Trigonal GeBi3GaSe7 from first principles

This crystal was derived from GeBi3SbTe7 (P3m1; itself made from GeBi4Te7 by substitution) by replacing Te by Se, then replacing Sb by Ga.

How was it computed?
Structure relaxed by r2SCAN+rVV10 in our DFT code. Relaxed separately: rVV10 (our DFT code).

Computing times, on virtual CPUs of a shared Intel Xeon (Granite Rapids) server
Method | k-points | One run
r2SCAN+rVV10 (our DFT code) | 9×9×2 | 2.5 min on 4 CPUs
r2SCAN+rVV10 (VASP) | 9×9×2 | not given
rVV10 (our DFT code) | 9×9×2 | 4.4 min on 1 CPU
r2SCAN (VASP) | 9×9×2 | not given
One run is the wall time to compute the 12-atom cell from scratch, at fixed geometry with those k-points, plus any analysis of its bands, orbitals and charges, which differs between methods.

A machine-learned potential finds that this structure, once disturbed, distorts and gains at least 18 meV per atom. Spin-orbit coupling is left out of the properties listed below, though the crystal holds Bi.

What does the calculation predict?
Band gap (eV): r2SCAN+rVV10 gives 0.33, rVV10 gives 0.06
Formation energy (eV/atom): r2SCAN+rVV10 gives −0.382, rVV10 gives −0.342
Volume per atom (Å³): r2SCAN+rVV10 gives 26.26, rVV10 gives 27.39

In r2SCAN+rVV10 the gap is indirect; the valence edge is mainly Se p; the conduction edge is mainly Se p and Ga s.

Where are the atoms?
The crystal is trigonal (P3m1). Its primitive cell in POSCAR format:
GeBi3GaSe7
1.0
2.0072 -3.4765 0
2.0072 3.4765 0
0 0 22.5829
Ge Ga Se Bi
1 1 7 3
Direct
0 0 0.0031
0.3333 0.6667 0.4122
0.3333 0.6667 0.9329
0 0 0.4857
0 0 0.7724
0 0 0.2337
0.6667 0.3333 0.0728
0.6667 0.3333 0.3618
0.3333 0.6667 0.6452
0.6667 0.3333 0.8441
0.6667 0.3333 0.5738
0.3333 0.6667 0.1622